Relaxed structures: TiCu2Al

In TiCu2Al, every Ti atom was replaced by Hf or Ta. Each began in the structure of TiCu2Al, and the atoms and the lattice relaxed within its symmetry.

HfCu2Al (P4mm), relaxed in r2SCAN (our DFT code):
{"group": "P4mm", "cell": {"a": 3.038, "c": 6.409}, "sites": [["Al", "1b", 0.5, 0.5, 0.6695], ["Cu", "1a", 0, 0, 0.8844], ["Cu", "1b", 0.5, 0.5, 0.0858], ["Hf", "1a", 0, 0, 0.3604]]}

TaCu2Al (P4mm), relaxed in PBEsol (VASP):
{"group": "P4mm", "cell": {"a": 2.828, "c": 6.868}, "sites": [["Al", "1b", 0.5, 0.5, 0.6558], ["Cu", "1a", 0, 0, 0.8829], ["Cu", "1b", 0.5, 0.5, 0.097], ["Ta", "1a", 0, 0, 0.3643]]}

HfCu2Al (P4mm), held on the lattice of TiCu2Al, relaxed in PBE (our DFT code):
{"group": "P4mm", "cell": {"a": 2.94, "c": 6.456}, "sites": [["Al", "1b", 0.5, 0.5, 0.6677], ["Cu", "1a", 0, 0, 0.8818], ["Cu", "1b", 0.5, 0.5, 0.0875], ["Hf", "1a", 0, 0, 0.363]]}

HfCu2Al (P4mm), held on the lattice of TiCu2Al, relaxed in r2SCAN (our DFT code):
{"group": "P4mm", "cell": {"a": 2.914, "c": 6.392}, "sites": [["Al", "1b", 0.5, 0.5, 0.6691], ["Cu", "1a", 0, 0, 0.8829], ["Cu", "1b", 0.5, 0.5, 0.0859], ["Hf", "1a", 0, 0, 0.3621]]}
